Relaxed structures: InAs

In InAs, one As atom in 16 was replaced by C or Cl. All runs used one cell of 32 atoms, in which the atoms and the lattice relaxed.

InAs (F-43m), relaxed in HSEsol:
{"group": "F-43m", "cell": {"a": 6.047}, "sites": [["As", "4d", 0.25, 0.25, 0.75], ["In", "4a", 0, 0, 0]]}

C substituting for As in InAs (F-43m), 1 in 16, relaxed in r2SCAN:
{"group": "I-43m", "cell": {"a": 12.075}, "sites": [["As", "6b", 0, 0, 0.5], ["As", "24g", 0.0022, 0.2451, 0.7549], ["C", "2a", 0, 0, 0], ["In", "8c", 0.1063, 0.1063, 0.8937], ["In", "24g", 0.1257, 0.3726, 0.6274]]}

C substituting for As in InAs (F-43m), 1 in 16, relaxed in PBEsol:
{"group": "I-43m", "cell": {"a": 12.031}, "sites": [["As", "6b", 0, 0, 0.5], ["As", "24g", 0.0026, 0.2448, 0.7552], ["C", "2a", 0, 0, 0], ["In", "8c", 0.106, 0.106, 0.894], ["In", "24g", 0.1258, 0.3725, 0.6275]]}

C substituting for As in InAs (F-43m), 1 in 16, relaxed in r2SCAN+rVV10:
{"group": "I-43m", "cell": {"a": 12.024}, "sites": [["As", "6b", 0, 0, 0.5], ["As", "24g", 0.0024, 0.245, 0.755], ["C", "2a", 0, 0, 0], ["In", "8c", 0.1063, 0.1063, 0.8937], ["In", "24g", 0.1257, 0.3726, 0.6274]]}

Cl substituting for As in InAs (F-43m), 1 in 16, relaxed in r2SCAN:
{"group": "I-43m", "cell": {"a": 12.322}, "sites": [["As", "6b", 0, 0, 0.5], ["As", "24g", 0.0024, 0.2507, 0.2507], ["Cl", "2a", 0, 0, 0], ["In", "8c", 0.1342, 0.1342, 0.8658], ["In", "24g", 0.1234, 0.3755, 0.6245]]}

Cl substituting for As in InAs (F-43m), 1 in 16, relaxed in PBEsol:
{"group": "I-43m", "cell": {"a": 12.269}, "sites": [["As", "6b", 0, 0, 0.5], ["As", "24g", 0.0026, 0.2507, 0.2507], ["Cl", "2a", 0, 0, 0], ["In", "8c", 0.1339, 0.1339, 0.8661], ["In", "24g", 0.1233, 0.3754, 0.6246]]}

Cl substituting for As in InAs (F-43m), 1 in 16, relaxed in r2SCAN+rVV10:
{"group": "I-43m", "cell": {"a": 12.262}, "sites": [["As", "6b", 0, 0, 0.5], ["As", "24g", 0.0024, 0.2506, 0.2506], ["Cl", "2a", 0, 0, 0], ["In", "8c", 0.1335, 0.1335, 0.8665], ["In", "24g", 0.1233, 0.3754, 0.6246]]}

Cl substituting for As in InAs (F-43m), 1 in 16, relaxed in HSEsol:
{"group": "I-43m", "cell": {"a": 12.185}, "sites": [["As", "6b", 0, 0, 0.5], ["As", "24g", 0.0023, 0.2509, 0.2509], ["Cl", "2a", 0, 0, 0], ["In", "8c", 0.1338, 0.1338, 0.8662], ["In", "24g", 0.1235, 0.3754, 0.6246]]}
